Crystal record: HfCrP (P-62m)

The starting structure is a calculated one from the Open Quantum Materials Database.

We optimised the atoms and lattice with plane-wave r2SCAN in our DFT code, keeping the symmetry. For comparison we relaxed it with the hybrid HSE06 (our DFT code), PBEsol (our DFT code) and the machine-learned potential MACE-MPA-0.

Computing times, on virtual CPUs of a shared AMD EPYC server
Method | k-points | One run
r2SCAN (our DFT code) | 6×6×10 | 68 s on 1 CPU
r2SCAN (VASP) | 6×6×10 | not given
PBEsol (our DFT code) | 6×6×10 | 46 s on 1 CPU
r2SCAN+rVV10 (our DFT code) | 6×6×10 | 37 s on 1 CPU
MGGAC (VASP) | 6×6×10 | not given
HSE06 (our DFT code) | 6×6×10 | 58 s on 8 CPUs
HSE03 (our DFT code) | 6×6×10 | 58 s on 8 CPUs
MACE-MPA-0 | n/a | under 1 s on 1 CPU
PBEsol+DMFT (w2dynamics) | 10×6×6 | not given
One run is the wall time to compute the 9-atom cell from scratch, at fixed geometry with those k-points, plus any analysis of its bands, orbitals and charges, which differs between methods. DMFT's k-points and times are for primitive cells, which can have fewer atoms, and one run covers its bands and all the iterations of its loop.

The properties listed below are for a state with no moment on Cr. The formation energy's elemental references include orthorhombic P. HSE06 tends to make a metal's bands too wide and its moments too large, so a GGA is often nearer to measurement. The density of states is a broadened average over interpolated bands, and can be 20% or more from the value at the Fermi level itself.

The crystal is hexagonal (P-62m). Its primitive cell in extended XYZ format, in Å:
9
Lattice="6.6025 0 0 -3.3012 5.7179 0 0 0 3.3674" pbc="T T T"
P 0 0 0
P 3.301 1.906 1.684
P 0 3.812 1.684
Cr -0.821 1.422 1.684
Cr 1.642 0 1.684
Cr 2.48 4.296 1.684
Hf -1.971 3.414 0
Hf 3.943 0 0
Hf 1.33 2.303 0

At 0 K, MACE-MPA-0 finds no imaginary vibration in a supercell of 18 atoms.

Property | Method and value
Formation energy (eV/atom) | r2SCAN gives −0.891, HSE06 gives −0.692, PBEsol gives −0.996, MACE-MPA-0 gives −0.892
Volume per atom (Å³) | r2SCAN gives 14.13, HSE06 gives 14.07, PBEsol gives 13.86, MACE-MPA-0 gives 14.26
Bulk modulus (GPa) | MACE-MPA-0 gives 194
Density of states within 0.4 eV of E_F (states/eV per atom) | r2SCAN gives 0.64, HSE06 gives 0.42, PBEsol gives 0.63

It has no band gap in r2SCAN, and the states at the Fermi level are mainly Cr d. It has none in HSE06 or HSE03 either. Dynamical mean-field theory (PBEsol+DMFT in w2dynamics; U = 4.5 eV and J = 0.7 eV on Cr d; a static U of 2 eV on P p) describes the paramagnet at 600 K. Such results depend on U and J, and some true Mott insulators stay metals. The paramagnet is a Fermi liquid. It has a mass enhancement of 1.3 and no large unscreened d moment.